Relaxed structures: Ga2Al2P3Sb

In Ga2Al2P3Sb, every Ga atom was replaced by B or In. Each began in the structure of Ga2Al2P3Sb, and the atoms and the lattice relaxed within its symmetry.

Ga2Al2P3Sb (R3m), relaxed in mBEEF (VASP):
{"group": "R3m", "cell": {"a": 3.988, "c": 39.115}, "sites": [["Al", "3a", 0, 0, 0.502], ["Al", "3a", 0, 0, 0.7563], ["Ga", "3a", 0, 0, 0.2482], ["Ga", "3a", 0, 0, 0.9941], ["P", "3a", 0, 0, 0.3086], ["P", "3a", 0, 0, 0.5624], ["P", "3a", 0, 0, 0.8167], ["Sb", "3a", 0, 0, 0.0616]]}

Ga2Al2P3Sb (R3m), relaxed in r2SCANh (our DFT code):
{"group": "R3m", "cell": {"a": 3.976, "c": 39.125}, "sites": [["Al", "3a", 0, 0, 0.2438], ["Al", "3a", 0, 0, 0.4979], ["Ga", "3a", 0, 0, 0.0058], ["Ga", "3a", 0, 0, 0.7517], ["P", "3a", 0, 0, 0.1834], ["P", "3a", 0, 0, 0.4374], ["P", "3a", 0, 0, 0.6913], ["Sb", "3a", 0, 0, 0.9387]]}

B2Al2P3Sb (R3m), unstable to distortion according to a learned potential, relaxed in r2SCAN (our DFT code):
{"group": "R3m", "cell": {"a": 3.277, "c": 45.456}, "sites": [["Al", "3a", 0, 0, 0.2275], ["Al", "3a", 0, 0, 0.4792], ["B", "3a", 0, 0, 0.0226], ["B", "3a", 0, 0, 0.7462], ["P", "3a", 0, 0, 0.1734], ["P", "3a", 0, 0, 0.427], ["P", "3a", 0, 0, 0.7027], ["Sb", "3a", 0, 0, 0.9714]]}

B2Al2P3Sb (R3m), unstable to distortion according to a learned potential, relaxed in PBEsol (our DFT code):
{"group": "R3m", "cell": {"a": 3.244, "c": 43.837}, "sites": [["Al", "3a", 0, 0, 0.234], ["Al", "3a", 0, 0, 0.4806], ["B", "3a", 0, 0, 0.0198], ["B", "3a", 0, 0, 0.7451], ["P", "3a", 0, 0, 0.1773], ["P", "3a", 0, 0, 0.4263], ["P", "3a", 0, 0, 0.7001], ["Sb", "3a", 0, 0, 0.9666]]}

B2Al2P3Sb (R3m), unstable to distortion according to a learned potential, relaxed in LDA (VASP):
{"group": "R3m", "cell": {"a": 3.231, "c": 43.695}, "sites": [["Al", "3a", 0, 0, 0.2336], ["Al", "3a", 0, 0, 0.4806], ["B", "3a", 0, 0, 0.02], ["B", "3a", 0, 0, 0.7452], ["P", "3a", 0, 0, 0.1771], ["P", "3a", 0, 0, 0.4264], ["P", "3a", 0, 0, 0.7003], ["Sb", "3a", 0, 0, 0.9668]]}

B2Al2P3Sb (R3m), unstable to distortion according to a learned potential, relaxed in mBEEF (VASP):
{"group": "R3m", "cell": {"a": 3.276, "c": 42.308}, "sites": [["Al", "3a", 0, 0, 0.517], ["Al", "3a", 0, 0, 0.7637], ["B", "3a", 0, 0, 0.2546], ["B", "3a", 0, 0, 0.9817], ["P", "3a", 0, 0, 0.3012], ["P", "3a", 0, 0, 0.5729], ["P", "3a", 0, 0, 0.8216], ["Sb", "3a", 0, 0, 0.0374]]}

B2Al2P3Sb (R3m), unstable to distortion according to a learned potential, relaxed in HSE06 (our DFT code):
{"group": "R3m", "cell": {"a": 3.253, "c": 44.955}, "sites": [["Al", "3a", 0, 0, 0.2307], ["Al", "3a", 0, 0, 0.4793], ["B", "3a", 0, 0, 0.0216], ["B", "3a", 0, 0, 0.7456], ["P", "3a", 0, 0, 0.1747], ["P", "3a", 0, 0, 0.4265], ["P", "3a", 0, 0, 0.7017], ["Sb", "3a", 0, 0, 0.9699]]}

In2Al2P3Sb (R3m), relaxed in PBEsol (our DFT code):
{"group": "R3m", "cell": {"a": 4.132, "c": 40.447}, "sites": [["Al", "3a", 0, 0, 0.2421], ["Al", "3a", 0, 0, 0.5003], ["In", "3a", 0, 0, 0.0031], ["In", "3a", 0, 0, 0.754], ["P", "3a", 0, 0, 0.1834], ["P", "3a", 0, 0, 0.442], ["P", "3a", 0, 0, 0.6912], ["Sb", "3a", 0, 0, 0.9339]]}

In2Al2P3Sb (R3m), relaxed in LDA (VASP):
{"group": "R3m", "cell": {"a": 4.106, "c": 40.189}, "sites": [["Al", "3a", 0, 0, 0.2421], ["Al", "3a", 0, 0, 0.5002], ["In", "3a", 0, 0, 0.0032], ["In", "3a", 0, 0, 0.7539], ["P", "3a", 0, 0, 0.1834], ["P", "3a", 0, 0, 0.4419], ["P", "3a", 0, 0, 0.6912], ["Sb", "3a", 0, 0, 0.9341]]}

In2Al2P3Sb (R3m), relaxed in mBEEF (VASP):
{"group": "R3m", "cell": {"a": 4.145, "c": 40.564}, "sites": [["Al", "3a", 0, 0, 0.4998], ["Al", "3a", 0, 0, 0.758], ["In", "3a", 0, 0, 0.2458], ["In", "3a", 0, 0, 0.9972], ["P", "3a", 0, 0, 0.3088], ["P", "3a", 0, 0, 0.5577], ["P", "3a", 0, 0, 0.8163], ["Sb", "3a", 0, 0, 0.0665]]}

In2Al2P3Sb (R3m), relaxed in r2SCANh (our DFT code):
{"group": "R3m", "cell": {"a": 4.138, "c": 40.539}, "sites": [["Al", "3a", 0, 0, 0.2422], ["Al", "3a", 0, 0, 0.5002], ["In", "3a", 0, 0, 0.003], ["In", "3a", 0, 0, 0.754], ["P", "3a", 0, 0, 0.1837], ["P", "3a", 0, 0, 0.4421], ["P", "3a", 0, 0, 0.6912], ["Sb", "3a", 0, 0, 0.9337]]}

In2Al2P3Sb (R3m), held on the lattice of Ga2Al2P3Sb, relaxed in r2SCAN (our DFT code):
{"group": "R3m", "cell": {"a": 3.983, "c": 39.181}, "sites": [["Al", "3a", 0, 0, 0.4992], ["Al", "3a", 0, 0, 0.7583], ["In", "3a", 0, 0, 0.246], ["In", "3a", 0, 0, 0.9973], ["P", "3a", 0, 0, 0.3087], ["P", "3a", 0, 0, 0.5575], ["P", "3a", 0, 0, 0.8169], ["Sb", "3a", 0, 0, 0.066]]}

In2Al2P3Sb (R3m), held on the lattice of Ga2Al2P3Sb, relaxed in PBEsol (our DFT code):
{"group": "R3m", "cell": {"a": 3.972, "c": 39.094}, "sites": [["Al", "3a", 0, 0, 0.4991], ["Al", "3a", 0, 0, 0.7585], ["In", "3a", 0, 0, 0.246], ["In", "3a", 0, 0, 0.9972], ["P", "3a", 0, 0, 0.3087], ["P", "3a", 0, 0, 0.5576], ["P", "3a", 0, 0, 0.8172], ["Sb", "3a", 0, 0, 0.0658]]}

In2Al2P3Sb (R3m), held on the lattice of Ga2Al2P3Sb, relaxed in LDA (VASP):
{"group": "R3m", "cell": {"a": 3.947, "c": 38.86}, "sites": [["Al", "3a", 0, 0, 0.4992], ["Al", "3a", 0, 0, 0.7585], ["In", "3a", 0, 0, 0.2461], ["In", "3a", 0, 0, 0.9971], ["P", "3a", 0, 0, 0.3087], ["P", "3a", 0, 0, 0.5577], ["P", "3a", 0, 0, 0.8172], ["Sb", "3a", 0, 0, 0.0656]]}

In2Al2P3Sb (R3m), held on the lattice of Ga2Al2P3Sb, relaxed in mBEEF (VASP):
{"group": "R3m", "cell": {"a": 3.987, "c": 39.125}, "sites": [["Al", "3a", 0, 0, 0.2417], ["Al", "3a", 0, 0, 0.5008], ["In", "3a", 0, 0, 0.0025], ["In", "3a", 0, 0, 0.754], ["P", "3a", 0, 0, 0.1832], ["P", "3a", 0, 0, 0.4425], ["P", "3a", 0, 0, 0.6912], ["Sb", "3a", 0, 0, 0.934]]}

In2Al2P3Sb (R3m), held on the lattice of Ga2Al2P3Sb, relaxed in HSE06 (our DFT code):
{"group": "R3m", "cell": {"a": 3.985, "c": 39.205}, "sites": [["Al", "3a", 0, 0, 0.4992], ["Al", "3a", 0, 0, 0.7583], ["In", "3a", 0, 0, 0.246], ["In", "3a", 0, 0, 0.9973], ["P", "3a", 0, 0, 0.3087], ["P", "3a", 0, 0, 0.5576], ["P", "3a", 0, 0, 0.8169], ["Sb", "3a", 0, 0, 0.066]]}
